Relaxed structures: BeNaAgSiSe4

A uniaxial stress strained BeNaAgSiSe4 along [110]. Positive strain is tensile. Indices refer to the conventional cell of the ordered crystal (I-4). The atoms and the rest of the lattice relaxed, so that the only stress is the imposed one.

BeNaAgSiSe4 (I-4), relaxed in TM (VASP):
{"group": "I-4", "cell": {"a": 6.223, "c": 9.157}, "sites": [["Ag", "2d", 0, 0.5, 0.75], ["Be", "2b", 0, 0, 0.5], ["Na", "2a", 0, 0, 0], ["Se", "8g", 0.1847, 0.2424, 0.3768], ["Si", "2c", 0, 0.5, 0.25]]}

BeNaAgSiSe4 (I-4), -0.8% uniaxial strain along [110], relaxed in r2SCAN (our DFT code):
{"group": "C2", "cell": {"a": 8.628, "b": 9.744, "c": 6.13, "beta": 134.6}, "sites": [["Ag", "2b", 0, 0.7504, 0.5], ["Be", "2a", 0, 0.5006, 0], ["Na", "2a", 0, 0.9952, 0], ["Se", "4c", 0.1835, 0.3767, 0.426], ["Se", "4c", 0.2445, 0.6253, 0.0601], ["Si", "2b", 0, 0.2499, 0.5]]}

BeNaAgSiSe4 (I-4), -0.8% uniaxial strain along [110], relaxed in PBEsol (our DFT code):
{"group": "C2", "cell": {"a": 8.528, "b": 9.761, "c": 6.057, "beta": 134.58}, "sites": [["Ag", "2b", 0, 0.7506, 0.5], ["Be", "2a", 0, 0.5007, 0], ["Na", "2a", 0, 0.995, 0], ["Se", "4c", 0.1869, 0.3762, 0.4254], ["Se", "4c", 0.2406, 0.6258, 0.0526], ["Si", "2b", 0, 0.2497, 0.5]]}

BeNaAgSiSe4 (I-4), -1.6% uniaxial strain along [110], relaxed in r2SCAN (our DFT code):
{"group": "C2", "cell": {"a": 8.558, "b": 9.779, "c": 6.109, "beta": 134.2}, "sites": [["Ag", "2b", 0, 0.7507, 0.5], ["Be", "2a", 0, 0.5013, 0], ["Na", "2a", 0, 0.9905, 0], ["Se", "4c", 0.1833, 0.3777, 0.4248], ["Se", "4c", 0.2457, 0.6262, 0.0606], ["Si", "2b", 0, 0.2497, 0.5]]}

BeNaAgSiSe4 (I-4), -1.6% uniaxial strain along [110], relaxed in PBEsol (our DFT code):
{"group": "C2", "cell": {"a": 8.459, "b": 9.796, "c": 6.035, "beta": 134.16}, "sites": [["Ag", "2b", 0, 0.7511, 0.5], ["Be", "2a", 0, 0.5014, 0], ["Na", "2a", 0, 0.9901, 0], ["Se", "4c", 0.1865, 0.3772, 0.424], ["Se", "4c", 0.2418, 0.6267, 0.0529], ["Si", "2b", 0, 0.2495, 0.5]]}

BeNaAgSiSe4 (I-4), -2.4% uniaxial strain along [110], relaxed in r2SCAN (our DFT code):
{"group": "C2", "cell": {"a": 8.489, "b": 9.807, "c": 6.089, "beta": 133.78}, "sites": [["Ag", "2b", 0, 0.7511, 0.5], ["Be", "2a", 0, 0.502, 0], ["Na", "2a", 0, 0.9856, 0], ["Se", "4c", 0.1831, 0.3787, 0.4236], ["Se", "4c", 0.247, 0.6271, 0.0611], ["Si", "2b", 0, 0.2496, 0.5]]}

BeNaAgSiSe4 (I-4), -2.4% uniaxial strain along [110], relaxed in PBEsol (our DFT code):
{"group": "C2", "cell": {"a": 8.39, "b": 9.827, "c": 6.014, "beta": 133.72}, "sites": [["Ag", "2b", 0, 0.7516, 0.5], ["Be", "2a", 0, 0.5021, 0], ["Na", "2a", 0, 0.9852, 0], ["Se", "4c", 0.1861, 0.3783, 0.4227], ["Se", "4c", 0.2431, 0.6276, 0.0533], ["Si", "2b", 0, 0.2493, 0.5]]}

BeNaAgSiSe4 (I-4), -2.4% uniaxial strain along [110], other dimensions held, relaxed in r2SCAN (our DFT code):
{"group": "C2", "cell": {"a": 8.489, "b": 9.705, "c": 6.077, "beta": 134.3}, "sites": [["Ag", "2b", 0, 0.7502, 0.5], ["Be", "2a", 0, 0.4987, 0], ["Na", "2a", 0, 0.0097, 0], ["Se", "4c", 0.1865, 0.374, 0.941], ["Se", "4c", 0.2411, 0.6217, 0.4259], ["Si", "2b", 0, 0.25, 0.5]]}

BeNaAgSiSe4 (I-4), -2.4% uniaxial strain along [110], other dimensions held, relaxed in PBEsol (our DFT code):
{"group": "C2", "cell": {"a": 8.39, "b": 9.722, "c": 6.006, "beta": 134.3}, "sites": [["Ag", "2b", 0, 0.7499, 0.5], ["Be", "2a", 0, 0.4987, 0], ["Na", "2a", 0, 0.0098, 0], ["Se", "4c", 0.1902, 0.3736, 0.9484], ["Se", "4c", 0.2373, 0.6221, 0.4253], ["Si", "2b", 0, 0.2502, 0.5]]}

BeNaAgSiSe4 (I-4), -2.4% uniaxial strain along [110], other dimensions held, relaxed in TM (VASP):
{"group": "C2", "cell": {"a": 8.589, "b": 9.158, "c": 6.149, "beta": 134.3}, "sites": [["Ag", "2b", 0, 0.7475, 0.5], ["Be", "2a", 0, 0.4943, 0], ["Na", "2a", 0, 0.0267, 0], ["Se", "4c", 0.1899, 0.3735, 0.9434], ["Se", "4c", 0.2386, 0.6182, 0.4223], ["Si", "2b", 0, 0.2482, 0.5]]}
